Computed properties of NaHgSbO4 (I-4)

NaHgSbO4 was derived from NaHgPS4 (I-4) by replacing P by Sb, then replacing S by O.

Method
Our DFT code relaxed the cell in r2SCAN, with our DFT code's soft PAW datasets, plane waves to 500 eV, Gaussian smearing of 0.02 eV. That geometry also served for G0W0@HSE06 (VASP). A copy was also relaxed with PBEsol (our DFT code).

Computing times, on virtual CPUs of a shared AMD EPYC server
Method | k-points | One run
r2SCAN (our DFT code) | 5×5×5 | 29 s on 1 CPU
PBEsol (our DFT code) | 5×5×5 | 21 s on 1 CPU
mBJ (VASP) | 5×5×5 | not given
HSE06 (our DFT code) | 3×3×3 | 31 s on 1 CPU
HSE12s (our DFT code) | 3×3×3 | 35 s on 1 CPU
G0W0@HSE06 (VASP) | 2×2×2 | not given
evGW0@r2SCAN (VASP) | 2×2×2 | not given
One run is the wall time to compute the 7-atom cell from scratch, at fixed geometry with those k-points, plus any analysis of its bands, orbitals and charges, which differs between methods. Semilocal runs correct the energies, forces and stresses of HSE06 (our DFT code) and HSE12s (our DFT code) for a coarse k-mesh, and a single run's time leaves them out.

The G0W0@HSE06 gap is rough, as its basis and k-mesh aren't fully converged. Spin-orbit coupling is left out of the properties listed below, though the crystal holds Hg and Sb.

Properties
Band gap (eV): r2SCAN gives 1.58, G0W0@HSE06 gives 3.46, PBEsol gives 1.18
Formation energy (eV/atom): r2SCAN gives −1.122, PBEsol gives −1.041
Volume per atom (Å³): r2SCAN gives 18.35, PBEsol gives 18.48
Harmonic-mean electron mass (m_e): r2SCAN gives 0.404, PBEsol gives 0.388
Harmonic-mean hole mass (m_e): r2SCAN gives 4.28

In r2SCAN the gap is indirect; the valence edge is mainly O p; the conduction edge is mainly Na s, O p and Hg s. The self-consistent evGW0@r2SCAN in the program VASP gives a band gap of 3.07 eV.

Stability
At 0 K, r2SCAN finds it unstable, with imaginary vibration at the zone centre (down to 46i cm⁻¹).

Structure
{"space_group": "I-4 (No. 82)", "abc_angstrom": [5.788, 5.788, 7.669], "angles": [90, 90, 90], "sites": [["Na", "2a", 0, 0, 0], ["Sb", "2d", 0.5, 0, 0.25], ["O", "8g", 0.3096, 0.1974, 0.1174], ["Hg", "2b", 0, 0, 0.5]]}

Na has 4 O at 2.31 Å; Hg has 4 O at 2.26 Å; Sb has 4 O at 1.89 Å.